Relaxed structures: Ti2Mo5Co

A uniaxial stress strained Ti2Mo5Co along [100]. Positive strain is tensile. Indices refer to the conventional cell of the ordered crystal (Pmmm). On the tetragonal axes of the simpler crystal in which Co and Mo aren't told apart, [100] is of the type <001>. The atoms and the rest of the lattice relaxed, so that the only stress is the imposed one.

Ti2Mo5Co (Pmmm), spin-polarized, relaxed in PBEsol:
{"group": "Pmmm", "cell": {"a": 3.112, "b": 4.368, "c": 8.634}, "sites": [["Co", "1e", 0, 0.5, 0], ["Mo", "1b", 0.5, 0, 0], ["Mo", "1d", 0.5, 0, 0.5], ["Mo", "1g", 0, 0.5, 0.5], ["Mo", "2q", 0, 0, 0.2416], ["Ti", "2t", 0.5, 0.5, 0.2398]]}

Ti2Mo5Co (Pmmm), +1% uniaxial strain along [100], spin-polarized, relaxed in PBEsol:
{"group": "Pmmm", "cell": {"a": 3.143, "b": 4.357, "c": 8.605}, "sites": [["Co", "1e", 0, 0.5, 0], ["Mo", "1b", 0.5, 0, 0], ["Mo", "1d", 0.5, 0, 0.5], ["Mo", "1g", 0, 0.5, 0.5], ["Mo", "2q", 0, 0, 0.2414], ["Ti", "2t", 0.5, 0.5, 0.2396]]}

Ti2Mo5Co (Pmmm), +1% uniaxial strain along [100], spin-polarized, relaxed in r2SCAN:
{"group": "Pmmm", "cell": {"a": 3.171, "b": 4.38, "c": 8.711}, "sites": [["Co", "1e", 0, 0.5, 0], ["Mo", "1b", 0.5, 0, 0], ["Mo", "1d", 0.5, 0, 0.5], ["Mo", "1g", 0, 0.5, 0.5], ["Mo", "2q", 0, 0, 0.2422], ["Ti", "2t", 0.5, 0.5, 0.2399]]}

Ti2Mo5Co (Pmmm), +2% uniaxial strain along [100], spin-polarized, relaxed in PBEsol:
{"group": "Pmmm", "cell": {"a": 3.174, "b": 4.345, "c": 8.576}, "sites": [["Co", "1e", 0, 0.5, 0], ["Mo", "1b", 0.5, 0, 0], ["Mo", "1d", 0.5, 0, 0.5], ["Mo", "1g", 0, 0.5, 0.5], ["Mo", "2q", 0, 0, 0.2412], ["Ti", "2t", 0.5, 0.5, 0.2393]]}

Ti2Mo5Co (Pmmm), +2% uniaxial strain along [100], spin-polarized, relaxed in r2SCAN:
{"group": "Pmmm", "cell": {"a": 3.203, "b": 4.368, "c": 8.685}, "sites": [["Co", "1e", 0, 0.5, 0], ["Mo", "1b", 0.5, 0, 0], ["Mo", "1d", 0.5, 0, 0.5], ["Mo", "1g", 0, 0.5, 0.5], ["Mo", "2q", 0, 0, 0.242], ["Ti", "2t", 0.5, 0.5, 0.2397]]}

Ti2Mo5Co (Pmmm), +3% uniaxial strain along [100], spin-polarized, relaxed in PBEsol:
{"group": "Pmmm", "cell": {"a": 3.205, "b": 4.334, "c": 8.547}, "sites": [["Co", "1e", 0, 0.5, 0], ["Mo", "1b", 0.5, 0, 0], ["Mo", "1d", 0.5, 0, 0.5], ["Mo", "1g", 0, 0.5, 0.5], ["Mo", "2q", 0, 0, 0.241], ["Ti", "2t", 0.5, 0.5, 0.239]]}

Ti2Mo5Co (Pmmm), +3% uniaxial strain along [100], spin-polarized, relaxed in r2SCAN:
{"group": "Pmmm", "cell": {"a": 3.234, "b": 4.356, "c": 8.66}, "sites": [["Co", "1e", 0, 0.5, 0], ["Mo", "1b", 0.5, 0, 0], ["Mo", "1d", 0.5, 0, 0.5], ["Mo", "1g", 0, 0.5, 0.5], ["Mo", "2q", 0, 0, 0.2419], ["Ti", "2t", 0.5, 0.5, 0.2395]]}

Ti2Mo5Co (Pmmm), +3% uniaxial strain along [100], other dimensions held, spin-polarized, relaxed in PBEsol:
{"group": "Pmmm", "cell": {"a": 3.205, "b": 4.368, "c": 8.634}, "sites": [["Co", "1e", 0, 0.5, 0], ["Mo", "1b", 0.5, 0, 0], ["Mo", "1d", 0.5, 0, 0.5], ["Mo", "1g", 0, 0.5, 0.5], ["Mo", "2q", 0, 0, 0.241], ["Ti", "2t", 0.5, 0.5, 0.2394]]}

Ti2Mo5Co (Pmmm), +3% uniaxial strain along [100], other dimensions held, spin-polarized, relaxed in r2SCAN:
{"group": "Pmmm", "cell": {"a": 3.234, "b": 4.391, "c": 8.738}, "sites": [["Co", "1e", 0, 0.5, 0], ["Mo", "1b", 0.5, 0, 0], ["Mo", "1d", 0.5, 0, 0.5], ["Mo", "1g", 0, 0.5, 0.5], ["Mo", "2q", 0, 0, 0.242], ["Ti", "2t", 0.5, 0.5, 0.2398]]}
